Crystal record: YFeO3 (Imma)

This crystal was built from LaFeO3 (R-3c) by replacing La by Sc, then replacing Sc by Y, then relaxing it anew from a structure of space group Imma.

Structure relaxed by r2SCAN in the program VASP. Relaxed separately: PBEsol (VASP) and the machine-learned potential MACE-MPA-0.

Computing times, on virtual CPUs of a shared Intel Xeon server
Method | k-points | One run
r2SCAN (VASP) | 9×9×9 | not given
r2SCAN (GPAW) | 9×9×9 | 11 min on 8 CPUs
PBEsol (VASP) | 9×9×9 | not given
HSE06 (VASP) | 5×5×5 | not given
MACE-MPA-0 | n/a | under 1 s on 1 CPU
PBEsol+DMFT (w2dynamics) | 8×8×8 | not given
One run is the wall time to compute the 10-atom cell from scratch, at fixed geometry with those k-points, plus any analysis of its bands, orbitals and charges, which differs between methods. DMFT's k-points and times are for primitive cells, which can have fewer atoms, and one run covers its bands and all the iterations of its loop.

A machine-learned potential finds that this structure, once disturbed, distorts and gains at least 13 meV per atom. r2SCAN tends to overstate a metal's moments. r2SCAN often misses the gap of magnetic compounds like this one. Bulk YFeO3 (Imma) was computed with parallel spins. At its relaxed geometry under PBEsol, one antiparallel start ends about 140 meV per magnetic atom higher, and no other order was tried. That test may not hold for r2SCAN, which finds much larger moments.

The crystal is orthorhombic (Imma). Its primitive cell in POSCAR format:
YFeO3
1.0
-2.7055 3.9047 2.7096
2.7055 -3.9047 2.7096
2.7055 3.9047 -2.7096
O Fe Y
6 2 2
Direct
0.1314 0.8814 0.25
0.8686 0.1186 0.75
0.3177 0.5 0.3177
0.6823 0.5 0.6823
0.6823 0 0.1823
0.3177 0 0.8177
0 0 0
0.5 0 0.5
0.7244 0.4744 0.25
0.2756 0.5256 0.75

Formation energy (eV/atom): r2SCAN gives −2.731
Spin moment per atom (μB): r2SCAN gives 0.99, PBEsol gives 0.56
Volume per atom (Å³): r2SCAN gives 11.45, MACE-MPA-0 gives 11.96
Bulk modulus (GPa): MACE-MPA-0 gives 159

It has no band gap in r2SCAN, and the states at the Fermi level are mainly Fe d. Dynamical mean-field theory (PBEsol+DMFT in w2dynamics; U = 7.2 eV and J = 0.82 eV on Fe d; a static U of 8 eV on O p) describes the paramagnet at 600 K. Such results depend on U and J, and a gap is typically 0.6 eV off. The paramagnet is an insulator, whose states are 46% Fe d just below the gap and 91% just above. It has a gap of about 2.9 eV and unscreened d moments of up to 4.6 μB.

A sample of this composition has been made, with a cell that fits Pnma (Singh et al., 2019).

At 0 K, MACE-MPA-0 finds it unstable, with imaginary vibration at the zone centre (down to 68i cm⁻¹).